Relaxed structures: CoPdSi

In CoPdSi, every Pd atom was replaced by Ni, Ir or Pt. Each began in the structure of CoPdSi, and the atoms and the lattice relaxed within its symmetry.

CoPdSi (P63/mmc), unstable to distortion according to a learned potential, relaxed in PBEsol (VASP):
{"group": "P6_3/mmc", "cell": {"a": 3.959, "c": 5.322}, "sites": [["Co", "2d", "1/3", "2/3", 0.75], ["Pd", "2a", 0, 0, 0], ["Si", "2c", "1/3", "2/3", 0.25]]}

CoPdSi (P63/mmc), unstable to distortion according to a learned potential, relaxed in LDA (Quantum ESPRESSO):
{"group": "P6_3/mmc", "cell": {"a": 3.921, "c": 5.301}, "sites": [["Co", "2d", "1/3", "2/3", 0.75], ["Pd", "2a", 0, 0, 0], ["Si", "2c", "1/3", "2/3", 0.25]]}

CoNiSi (P63/mmc), unstable to distortion according to a learned potential, relaxed in r2SCAN (VASP):
{"group": "P6_3/mmc", "cell": {"a": 3.864, "c": 4.875}, "sites": [["Co", "2d", "1/3", "2/3", 0.75], ["Ni", "2a", 0, 0, 0], ["Si", "2c", "1/3", "2/3", 0.25]]}

CoPtSi (P63/mmc), unstable to distortion according to a learned potential, relaxed in r2SCAN (VASP):
{"group": "P6_3/mmc", "cell": {"a": 3.957, "c": 5.459}, "sites": [["Co", "2d", "1/3", "2/3", 0.75], ["Pt", "2a", 0, 0, 0], ["Si", "2c", "1/3", "2/3", 0.25]]}

CoPtSi (P63/mmc), unstable to distortion according to a learned potential, relaxed in LDA (Quantum ESPRESSO):
{"group": "P6_3/mmc", "cell": {"a": 3.919, "c": 5.38}, "sites": [["Co", "2d", "1/3", "2/3", 0.75], ["Pt", "2a", 0, 0, 0], ["Si", "2c", "1/3", "2/3", 0.25]]}

CoNiSi (P63/mmc), held on the lattice of CoPdSi, spin-polarized, relaxed in r2SCAN (VASP):
{"group": "P6_3/mmc", "cell": {"a": 3.964, "c": 5.379}, "sites": [["Co", "2d", "1/3", "2/3", 0.75], ["Ni", "2a", 0, 0, 0], ["Si", "2c", "1/3", "2/3", 0.25]]}

CoNiSi (P63/mmc), held on the lattice of CoPdSi, spin-polarized, relaxed in PBEsol (VASP):
{"group": "P6_3/mmc", "cell": {"a": 3.959, "c": 5.322}, "sites": [["Co", "2d", "1/3", "2/3", 0.75], ["Ni", "2a", 0, 0, 0], ["Si", "2c", "1/3", "2/3", 0.25]]}
